Relaxed structures: Ti2C

In Ti2C, every Ti atom was replaced by Zr, Nb, Hf or Ta. Each began in the structure of Ti2C, and the atoms and the lattice relaxed within its symmetry.

Zr2C (R-3m), relaxed in PBEsol:
{"group": "R-3m", "cell": {"a": 3.303, "c": 15.99}, "sites": [["C", "3b", 0, 0, 0.5], ["Zr", "6c", 0, 0, 0.2448]]}

Nb2C (R-3m), unstable to distortion according to a learned potential, relaxed in PBEsol:
{"group": "R-3m", "cell": {"a": 3.123, "c": 14.814}, "sites": [["C", "3b", 0, 0, 0.5], ["Nb", "6c", 0, 0, 0.2478]]}

Hf2C (R-3m), relaxed in PBEsol:
{"group": "R-3m", "cell": {"a": 3.256, "c": 15.62}, "sites": [["C", "3b", 0, 0, 0.5], ["Hf", "6c", 0, 0, 0.2461]]}

Ta2C (R-3m), relaxed in PBEsol:
{"group": "R-3m", "cell": {"a": 3.095, "c": 14.865}, "sites": [["C", "3b", 0, 0, 0.5], ["Ta", "6c", 0, 0, 0.2488]]}

Zr2C (R-3m), held on the lattice of Ti2C, relaxed in PBEsol:
{"group": "R-3m", "cell": {"a": 3.053, "c": 14.318}, "sites": [["C", "3b", 0, 0, 0.5], ["Zr", "6c", 0, 0, 0.2529]]}
